Relaxed structures: Ti3SeS2

In Ti3SeS2, one Ti atom in 12 (next to 3 S and 3 Se) was replaced by Mn or Hf. All runs used one cell of 24 atoms, in which the atoms and the lattice relaxed.

Mn substituting for Ti (next to 3 S and 3 Se) in Ti3SeS2 (P-6m2), 1 in 12, spin-polarized, relaxed in PBE (VASP):
{"group": "P3m1", "cell": {"a": 6.644, "c": 9.844}, "sites": [["Mn", "1a", 0, 0, 0.3177], ["S", "1c", "2/3", "1/3", 0.1645], ["S", "1c", "2/3", "1/3", 0.8376], ["S", "3d", 0.1666, 0.3332, 0.8379], ["S", "3d", 0.1678, 0.3356, 0.1599], ["Se", "1c", "2/3", "1/3", 0.4985], ["Se", "3d", 0.1665, 0.333, 0.5024], ["Ti", "1a", 0, 0, 0.0014], ["Ti", "1a", 0, 0, 0.6771], ["Ti", "3d", 0.0011, 0.5005, 0.0004], ["Ti", "3d", 0.0022, 0.5011, 0.6772], ["Ti", "3d", 0.0036, 0.5018, 0.3233]]}

Hf substituting for Ti (next to 3 S and 3 Se) in Ti3SeS2 (P-6m2), 1 in 12, relaxed in PBE (VASP):
{"group": "P3m1", "cell": {"a": 6.662, "c": 9.911}, "sites": [["Hf", "1a", 0, 0, 0.3235], ["S", "1c", "2/3", "1/3", 0.1616], ["S", "1c", "2/3", "1/3", 0.8377], ["S", "3d", 0.1667, 0.3334, 0.8374], ["S", "3d", 0.1691, 0.3381, 0.1591], ["Se", "1c", "2/3", "1/3", 0.501], ["Se", "3d", 0.1692, 0.3384, 0.5036], ["Ti", "1a", 0, 0, 0.6772], ["Ti", "1a", 0, 0, 0.9985], ["Ti", "3d", 0.5003, 0.0007, 0.9985], ["Ti", "3d", 0.5004, 0.0009, 0.6785], ["Ti", "3d", 0.5007, 0.0014, 0.323]]}
